Relaxed structures: Ca2Ru2O7

In Ca2Ru2O7, every Ca atom was replaced by Mg or Ba. Each began in the structure of Ca2Ru2O7, and the atoms and the lattice relaxed within its symmetry.

Ca2Ru2O7 (Fd-3m), relaxed in r2SCAN (VASP):
{"group": "Fd-3m", "origin": 2, "cell": {"a": 10.18}, "sites": [["Ca", "16c", 0, 0, 0], ["O", "8a", 0.125, 0.125, 0.125], ["O", "48f", 0.0676, 0.375, 0.875], ["Ru", "16d", 0, 0, 0.5]]}

Ca2Ru2O7 (Fd-3m), relaxed in PBEsol (Quantum ESPRESSO):
{"group": "Fd-3m", "origin": 2, "cell": {"a": 10.133}, "sites": [["Ca", "16c", 0, 0, 0], ["O", "8a", 0.125, 0.125, 0.125], ["O", "48f", 0.068, 0.375, 0.875], ["Ru", "16d", 0, 0, 0.5]]}

Mg2Ru2O7 (Fd-3m), unstable to distortion according to a learned potential, relaxed in PBEsol (Quantum ESPRESSO):
{"group": "Fd-3m", "origin": 2, "cell": {"a": 9.872}, "sites": [["Mg", "16c", 0, 0, 0], ["O", "8a", 0.125, 0.125, 0.125], ["O", "48f", 0.0752, 0.375, 0.875], ["Ru", "16d", 0, 0, 0.5]]}

Ba2Ru2O7 (Fd-3m), relaxed in PBEsol (Quantum ESPRESSO):
{"group": "Fd-3m", "origin": 2, "cell": {"a": 10.638}, "sites": [["Ba", "16c", 0, 0, 0], ["O", "8a", 0.125, 0.125, 0.125], ["O", "48f", 0.0591, 0.375, 0.875], ["Ru", "16d", 0, 0, 0.5]]}

Ba2Ru2O7 (Fd-3m), held on the lattice of Ca2Ru2O7, relaxed in r2SCAN (VASP):
{"group": "Fd-3m", "origin": 2, "cell": {"a": 10.18}, "sites": [["Ba", "16c", 0, 0, 0], ["O", "8a", 0.125, 0.125, 0.125], ["O", "48f", 0.0629, 0.375, 0.875], ["Ru", "16d", 0, 0, 0.5]]}

Ba2Ru2O7 (Fd-3m), held on the lattice of Ca2Ru2O7, relaxed in PBEsol (Quantum ESPRESSO):
{"group": "Fd-3m", "origin": 2, "cell": {"a": 10.133}, "sites": [["Ba", "16c", 0, 0, 0], ["O", "8a", 0.125, 0.125, 0.125], ["O", "48f", 0.0633, 0.375, 0.875], ["Ru", "16d", 0, 0, 0.5]]}
